Relaxed structures: Cu2ZnSnS4

In Cu2ZnSnS4, a fraction x of the Cu atoms was replaced by Ag. Every composition used one cell of 8 atoms with 2 of these sites, and the atoms and the lattice relaxed.

Cu2ZnSnS4 (I-42m), relaxed in B3PW91 (VASP):
{"group": "I-42m", "cell": {"a": 5.44, "c": 10.96}, "sites": [["Cu", "4d", 0, 0.5, 0.25], ["S", "8i", 0.245, 0.245, 0.8696], ["Sn", "2b", 0, 0, 0.5], ["Zn", "2a", 0, 0, 0]]}

CuAgZnSnS4 (I-4), relaxed in BEEF-vdW (VASP):
{"group": "I-4", "cell": {"a": 5.592, "c": 11.486}, "sites": [["Ag", "2d", 0, 0.5, 0.75], ["Cu", "2c", 0, 0.5, 0.25], ["S", "8g", 0.2262, 0.7376, 0.1234], ["Sn", "2b", 0, 0, 0.5], ["Zn", "2a", 0, 0, 0]]}

CuAgZnSnS4 (I-4), relaxed in r2SCAN+D3(BJ)-ATM (our DFT code):
{"group": "I-4", "cell": {"a": 5.482, "c": 11.206}, "sites": [["Ag", "2d", 0, 0.5, 0.75], ["Cu", "2c", 0, 0.5, 0.25], ["S", "8g", 0.2251, 0.7386, 0.1243], ["Sn", "2b", 0, 0, 0.5], ["Zn", "2a", 0, 0, 0]]}

CuAgZnSnS4 (I-4), relaxed in B3PW91 (VASP):
{"group": "I-4", "cell": {"a": 5.524, "c": 11.403}, "sites": [["Ag", "2d", 0, 0.5, 0.75], ["Cu", "2c", 0, 0.5, 0.25], ["S", "8g", 0.2295, 0.7375, 0.1223], ["Sn", "2b", 0, 0, 0.5], ["Zn", "2a", 0, 0, 0]]}

Ag2ZnSnS4 (I-42m), relaxed in B3PW91 (VASP):
{"group": "I-42m", "cell": {"a": 5.527, "c": 12.228}, "sites": [["Ag", "4d", 0, 0.5, 0.25], ["S", "8i", 0.2464, 0.2464, 0.8862], ["Sn", "2b", 0, 0, 0.5], ["Zn", "2a", 0, 0, 0]]}
